Relaxed structures: Be4TeSe3

One point defect at a time was put into Be4TeSe3: Se vacancy; Be interstitial; Se interstitial. The perfect cell has 32 atoms. Its lattice was held, and the atoms relaxed.

Be4TeSe3 (P-43m), relaxed in r2SCAN (VASP):
{"group": "P-43m", "cell": {"a": 5.296}, "sites": [["Be", "4e", 0.2599, 0.2599, 0.2599], ["Se", "3c", 0, 0.5, 0.5], ["Te", "1a", 0, 0, 0]]}

A neutral Se vacancy in Be4TeSe3 (P-43m), 32-atom cell, relaxed in r2SCAN (VASP):
{"group": "I-42m", "cell": {"a": 10.593, "c": 10.593}, "sites": [["Be", "8i", 0.1127, 0.1127, 0.1298], ["Be", "8i", 0.1222, 0.1222, 0.6284], ["Be", "16j", 0.1199, 0.3786, 0.8696], ["Se", "2b", 0, 0, 0.5], ["Se", "4c", 0, 0.5, 0], ["Se", "16j", 0.0004, 0.2481, 0.7497], ["Te", "8i", 0.2443, 0.2443, 0.0005]]}

A neutral Se vacancy in Be4TeSe3 (P-43m), 32-atom cell, relaxed in PBEsol (VASP):
{"group": "I-42m", "cell": {"a": 10.517, "c": 10.517}, "sites": [["Be", "8i", 0.1092, 0.1092, 0.1262], ["Be", "8i", 0.1224, 0.1224, 0.6286], ["Be", "16j", 0.1203, 0.3788, 0.869], ["Se", "2b", 0, 0, 0.5], ["Se", "4c", 0, 0.5, 0], ["Se", "16j", 0.0003, 0.2474, 0.7505], ["Te", "8i", 0.2438, 0.2438, 0.0007]]}

A neutral Be interstitial in Be4TeSe3 (P-43m), 32-atom cell, relaxed in r2SCAN (VASP):
33
Lattice="5.2964 5.2964 5.2964 5.2964 -5.2964 -5.2964 -5.2964 5.2964 -5.2964" pbc="T T T"
Te 3.942 1.333 -6.504
Be 2.638 -2.62 -5.291
Be 0.123 -0.089 -5.317
Be 2.518 2.757 -5.257
Be -0.593 5.868 -4.527
Se 3.991 -1.358 -4.01
Se 1.328 1.273 -3.997
Se -1.329 3.83 -3.99
Se 4.002 3.946 -3.997
Be -2.568 5.152 -2.767
Be 5.382 -2.569 -2.685
Be 2.614 -0.098 -2.745
Be 7.843 -0.107 -2.685
Be 0.049 2.619 -2.747
Be 5.372 2.661 -2.745
Be 2.655 5.225 -2.747
Se 6.614 -1.339 -1.374
Te 3.991 1.284 -1.399
Se 6.653 3.936 -1.37
Se 1.285 3.99 -1.426
Se 1.339 9.214 -1.37
Te 4.009 6.579 -1.35
Be 2.558 2.716 -0.195
Be 2.598 7.933 0.005
Be 0.067 10.448 -0.02
Be 0.09 5.185 0.052
Se 6.741 1.307 1.307
Se 1.304 1.357 1.281
Se 3.918 3.971 1.281
Se 1.337 6.58 1.287
Be 3.437 1.838 1.766
Be 5.419 2.546 2.529
Te 3.992 6.561 3.946

A neutral Be interstitial in Be4TeSe3 (P-43m), 32-atom cell, relaxed in PBEsol (VASP):
33
Lattice="5.2587 5.2587 5.2587 5.2587 -5.2587 -5.2587 -5.2587 5.2587 -5.2587" pbc="T T T"
Te 3.911 1.326 -6.454
Be 2.619 -2.599 -5.258
Be 0.119 -0.095 -5.272
Be 2.494 2.743 -5.214
Be -0.58 5.817 -4.501
Se 3.963 -1.351 -3.984
Se 1.322 1.262 -3.969
Se -1.316 3.798 -3.966
Se 3.975 3.915 -3.969
Be -2.557 5.119 -2.753
Be 5.341 -2.549 -2.666
Be 2.595 -0.101 -2.729
Be 7.786 -0.104 -2.666
Be 0.055 2.599 -2.727
Be 5.338 2.642 -2.729
Be 2.638 5.182 -2.727
Te 3.969 1.268 -1.39
Se 6.607 3.909 -1.364
Se 1.277 3.96 -1.419
Se 1.328 9.148 -1.364
Se 6.547 -1.31 -1.348
Te 3.982 6.53 -1.341
Be 2.545 2.693 -0.182
Be 0.091 5.146 0.047
Be 2.577 7.877 0.001
Be 0.074 10.377 -0.014
Se 1.288 1.346 1.273
Se 6.698 1.294 1.292
Se 3.891 3.95 1.273
Se 1.329 6.533 1.275
Be 3.406 1.831 1.766
Be 5.377 2.535 2.506
Te 3.966 6.514 3.918

A neutral Se interstitial in Be4TeSe3 (P-43m), 32-atom cell, relaxed in r2SCAN (VASP):
{"group": "C2", "cell": {"a": 14.98, "b": 10.593, "c": 10.593, "beta": 135.0}, "sites": [["Be", "4c", 0.1104, 0.8827, 0.7353], ["Be", "4c", 0.1117, 0.6366, 0.4847], ["Be", "4c", 0.1233, 0.8673, 0.2477], ["Be", "4c", 0.1237, 0.3825, 0.2458], ["Be", "4c", 0.1237, 0.6462, 0.9967], ["Be", "4c", 0.1248, 0.1335, 0.0053], ["Be", "4c", 0.1307, 0.1268, 0.4613], ["Be", "4c", 0.1333, 0.3945, 0.7999], ["Se", "2a", 0, 0.2581, 0], ["Se", "2a", 0, 0.7557, 0], ["Se", "2b", 0, 0.7584, 0.5], ["Se", "4c", 0.0007, 0.5184, 0.7654], ["Se", "4c", 0.0015, 0.9955, 0.2323], ["Se", "4c", 0.0241, 0.2396, 0.6272], ["Se", "4c", 0.2386, 0.7608, 0.9703], ["Se", "4c", 0.2413, 0.758, 0.506], ["Te", "4c", 0.2394, 0.4982, 0.7386], ["Te", "4c", 0.2403, 0.0181, 0.7376]]}

A neutral Se interstitial in Be4TeSe3 (P-43m), 32-atom cell, relaxed in PBEsol (VASP):
{"group": "C2", "cell": {"a": 14.874, "b": 10.517, "c": 10.517, "beta": 135.0}, "sites": [["Be", "4c", 0.11, 0.8838, 0.7344], ["Be", "4c", 0.112, 0.637, 0.4847], ["Be", "4c", 0.1231, 0.3824, 0.2458], ["Be", "4c", 0.1239, 0.8667, 0.2478], ["Be", "4c", 0.1243, 0.6464, 0.9969], ["Be", "4c", 0.1244, 0.1339, 0.0043], ["Be", "4c", 0.1296, 0.1272, 0.4601], ["Be", "4c", 0.1334, 0.3958, 0.7999], ["Se", "2a", 0, 0.2583, 0], ["Se", "2a", 0, 0.7552, 0], ["Se", "2b", 0, 0.7585, 0.5], ["Se", "4c", 0, 0.5187, 0.2355], ["Se", "4c", 0.0012, 0.9949, 0.2314], ["Se", "4c", 0.0306, 0.2352, 0.634], ["Se", "4c", 0.2386, 0.7611, 0.9699], ["Se", "4c", 0.242, 0.7588, 0.5063], ["Te", "4c", 0.2398, 0.4989, 0.7386], ["Te", "4c", 0.2404, 0.0181, 0.7374]]}
